Relaxed structures: GeIn2Te4

Sheets with different numbers of (0001) layers were taken from layered GeIn2Te4, stacked as in the bulk. Indices refer to the conventional cell of the ordered crystal (R-3m). Each sheet stands free in vacuum, and its atoms and in-plane lattice relaxed.

A sheet of GeIn2Te4 (R-3m), 2 layers, relaxed in rev-vdW-DF2 (Quantum ESPRESSO):
14
Lattice="4.2684 0 0 -2.1342 3.6966 0 0 0 36.6187" pbc="T T F"
Te 0 0 6.467
In 0 2.464 7.966
Te 2.134 1.232 9.993
Ge 0 0 11.645
Te 0 2.464 13.318
In 2.134 1.232 15.321
Te 0 0 16.842
Te 0 2.464 19.776
In 2.134 1.232 21.298
Te 0 0 23.301
Ge 0 2.464 24.974
Te 2.134 1.232 26.626
In 0 0 28.653
Te 0 2.464 30.151
